Relaxed structures: V2W3CN4

In V2W3CN4, one N atom in 20 (site 3 of 4) was replaced by O or P. All runs used one cell of 50 atoms, in which the atoms and the lattice relaxed.

V2W3CN4 (Amm2), relaxed in r2SCAN:
{"group": "Amm2", "cell": {"a": 2.773, "b": 2.839, "c": 24.42}, "sites": [["C", "2a", 0, 0, 0.7347], ["N", "2a", 0, 0, 0.1321], ["N", "2a", 0, 0, 0.3325], ["N", "2a", 0, 0, 0.5354], ["N", "2a", 0, 0, 0.9329], ["V", "2b", 0.5, 0, 0.6006], ["V", "2b", 0.5, 0, 0.7999], ["W", "2b", 0.5, 0, 0.0014], ["W", "2b", 0.5, 0, 0.1995], ["W", "2b", 0.5, 0, 0.3975]]}

V2W3CN4 (Amm2), relaxed in PBEsol:
{"group": "Amm2", "cell": {"a": 2.762, "b": 2.824, "c": 24.295}, "sites": [["C", "2a", 0, 0, 0.7349], ["N", "2a", 0, 0, 0.132], ["N", "2a", 0, 0, 0.332], ["N", "2a", 0, 0, 0.5357], ["N", "2a", 0, 0, 0.9329], ["V", "2b", 0.5, 0, 0.6006], ["V", "2b", 0.5, 0, 0.8001], ["W", "2b", 0.5, 0, 0.0015], ["W", "2b", 0.5, 0, 0.1995], ["W", "2b", 0.5, 0, 0.3975]]}

O substituting for N (site 3 of 4) in V2W3CN4 (Amm2), 1 in 20, relaxed in r2SCAN:
50
Lattice="5.5547 2.8386 0 2.7774 -5.6772 0 -2.7774 -1.4193 -12.2132" pbc="T T T"
N 0.009 -4.264 -10.592
N 2.775 -4.256 -10.592
N 0.003 -1.421 -10.605
N 2.785 -1.418 -10.576
N 2.777 1.414 -10.576
W 1.392 -5.685 -9.714
W -1.362 -2.843 -9.748
W 1.392 -2.835 -9.714
W 4.17 -2.841 -9.717
W 1.369 0.001 -9.748
N 5.561 -2.852 -8.127
N -0.005 -2.845 -8.128
N 2.778 -2.829 -8.127
N 0.012 0.003 -8.128
O 2.781 -0.002 -8.137
V 1.392 -4.26 -7.338
V 4.148 -4.24 -7.325
V -1.365 -1.402 -7.325
V 1.371 -1.44 -7.325
V 4.191 -1.441 -7.325
C 2.781 -4.256 -5.741
C 0.003 -1.421 -5.74
C 2.78 -1.421 -5.749
C 5.558 -1.425 -5.741
C 2.782 1.418 -5.749
W 1.392 -5.68 -4.882
W 1.392 -2.84 -4.882
W 4.17 -2.841 -4.883
W 1.393 -0.001 -4.885
W 4.168 -0.003 -4.885
N 2.779 -2.84 -3.238
N 5.56 -2.841 -3.238
N 0.004 -0.002 -3.238
N 2.781 -0.002 -3.238
N 5.557 -0.002 -3.238
V 1.392 -4.26 -2.471
V 4.169 -4.261 -2.47
V 1.393 -1.421 -2.469
V 4.17 -1.42 -2.47
V 4.168 1.417 -2.469
N 2.78 -4.26 -0.879
N 2.782 -1.42 -0.878
N 5.559 -1.421 -0.879
N 2.78 1.416 -0.878
N 5.558 1.417 -0.876
W 4.17 -2.841 -0.053
W 1.391 -0.001 -0.051
W 4.171 -0.003 -0.051
W 1.394 -2.838 -0.046
W 6.945 -2.843 -0.046

O substituting for N (site 3 of 4) in V2W3CN4 (Amm2), 1 in 20, relaxed in PBEsol:
50
Lattice="5.532 2.8231 0 2.7665 -5.6472 0 -2.766 -1.4116 -12.1501" pbc="T T T"
N 0.008 -4.24 -10.537
N 2.765 -4.235 -10.537
N 0.004 -1.414 -10.548
N 2.773 -1.41 -10.523
N 2.766 1.406 -10.523
W 1.386 -5.654 -9.665
W -1.357 -2.828 -9.696
W 1.387 -2.82 -9.665
W 4.153 -2.826 -9.667
W 1.365 0 -9.696
N -0.005 -2.829 -8.075
N 2.767 -2.816 -8.073
N 5.539 -2.835 -8.073
N 0.012 0.002 -8.075
O 2.77 -0.002 -8.08
V 1.387 -4.237 -7.303
V 4.133 -4.221 -7.292
V -1.361 -1.397 -7.293
V 1.368 -1.43 -7.293
V 4.172 -1.431 -7.292
C 2.77 -4.235 -5.715
C 0.004 -1.414 -5.715
C 2.769 -1.415 -5.722
C 5.536 -1.417 -5.715
C 2.77 1.41 -5.722
W 1.387 -5.649 -4.856
W 1.387 -2.825 -4.856
W 4.153 -2.826 -4.857
W 1.387 -0.001 -4.859
W 4.152 -0.003 -4.859
N 2.768 -2.825 -3.218
N 5.537 -2.826 -3.218
N 0.004 -0.002 -3.219
N 2.77 -0.002 -3.219
N 5.535 -0.002 -3.219
V 1.387 -4.237 -2.457
V 4.152 -4.238 -2.456
V 1.387 -1.414 -2.455
V 4.153 -1.413 -2.456
V 4.152 1.41 -2.455
N 2.769 -4.238 -0.882
N 2.77 -1.413 -0.881
N 5.537 -1.414 -0.882
N 2.769 1.409 -0.881
N 5.536 1.409 -0.88
W 4.153 -2.826 -0.052
W 1.385 -0.001 -0.052
W 4.154 -0.003 -0.052
W 1.388 -2.824 -0.048
W 6.918 -2.828 -0.048

P substituting for N (site 3 of 4) in V2W3CN4 (Amm2), 1 in 20, relaxed in r2SCAN:
50
Lattice="5.5786 2.8571 0 2.7909 -5.7174 0 -2.7893 -1.4286 -12.2632" pbc="T T T"
N 5.572 -4.292 -10.653
N 2.798 -1.427 -10.653
N 0.018 -4.303 -10.638
N 2.773 -4.273 -10.638
N 0 -1.429 -10.643
W 1.392 -5.717 -9.767
W -1.367 -2.866 -9.841
W 1.399 -2.859 -9.767
W 4.185 -2.859 -9.762
W 1.367 0.007 -9.841
N 2.764 -5.699 -8.19
N 0.028 -2.877 -8.19
N 2.775 -2.879 -8.168
N 5.595 -2.84 -8.168
P 2.79 -0.001 -7.985
V 1.396 -4.288 -7.359
V 4.109 -4.201 -7.32
V 1.335 -1.536 -7.321
V 4.261 -1.518 -7.32
V -1.334 -1.323 -7.321
C 2.781 -4.286 -5.727
C 5.581 -4.268 -5.731
C 2.789 -1.451 -5.731
C 0 -1.429 -5.722
C 5.589 -1.432 -5.727
W 1.395 -2.863 -4.869
W 4.185 -2.859 -4.867
W 6.975 -2.856 -4.869
W 1.396 0.001 -4.887
W 4.183 -0.002 -4.887
N 2.785 -2.858 -3.228
N 5.585 -2.86 -3.228
N 0.01 0.001 -3.235
N 2.79 -0.001 -3.24
N 5.569 -0.002 -3.235
V 1.396 -4.288 -2.471
V 4.187 -4.292 -2.468
V 1.394 -1.428 -2.468
V 4.184 -1.427 -2.468
V 4.185 1.427 -2.468
N 2.794 -4.286 -0.878
N 2.787 -1.43 -0.874
N 5.576 -1.433 -0.878
N 2.792 1.429 -0.874
N 5.579 1.428 -0.874
W 1.396 -2.868 -0.052
W 6.974 -2.851 -0.052
W 1.396 0.006 -0.051
W 4.183 -0.008 -0.051
W 4.185 -2.859 -0.049

P substituting for N (site 3 of 4) in V2W3CN4 (Amm2), 1 in 20, relaxed in PBEsol:
50
Lattice="5.5567 2.842 0 2.7803 -5.6878 0 -2.7783 -1.421 -12.1957" pbc="T T T"
N 0.018 -4.281 -10.579
N 2.763 -4.251 -10.579
N 0 -1.422 -10.585
N 2.785 -1.419 -10.593
N 2.772 1.418 -10.593
W -1.362 -2.851 -9.785
W 1.363 0.007 -9.785
W 1.388 -5.689 -9.712
W 1.394 -2.843 -9.712
W 4.169 -2.845 -9.708
N 2.759 -5.667 -8.132
N 0.022 -2.865 -8.132
N 2.763 -2.86 -8.111
N 5.575 -2.83 -8.111
P 2.779 -0.001 -7.927
V 1.391 -4.266 -7.322
V 4.09 -4.177 -7.282
V 1.325 -1.528 -7.283
V 4.248 -1.513 -7.282
V -1.324 -1.315 -7.283
C 2.769 -4.263 -5.698
C 5.56 -4.247 -5.708
C 0 -1.422 -5.691
C 2.778 -1.442 -5.708
C 5.569 -1.426 -5.698
W 1.391 0.001 -4.861
W 4.166 -0.003 -4.861
W 1.39 -2.847 -4.842
W 4.169 -2.845 -4.84
W 6.948 -2.842 -4.842
N 2.775 -2.843 -3.208
N 5.563 -2.846 -3.208
N 0.009 0.001 -3.215
N 2.779 -0.001 -3.221
N 5.548 -0.003 -3.215
V 1.391 -4.266 -2.456
V 4.17 -4.269 -2.454
V 1.389 -1.421 -2.453
V 4.167 -1.42 -2.454
V 4.169 1.419 -2.453
N 2.783 -4.264 -0.881
N 2.777 -1.422 -0.878
N 5.554 -1.425 -0.881
N 2.78 1.421 -0.878
N 5.557 1.42 -0.877
W 1.391 -2.852 -0.053
W 4.169 -2.845 -0.051
W 6.947 -2.838 -0.053
W 1.39 0.005 -0.053
W 4.167 -0.007 -0.053
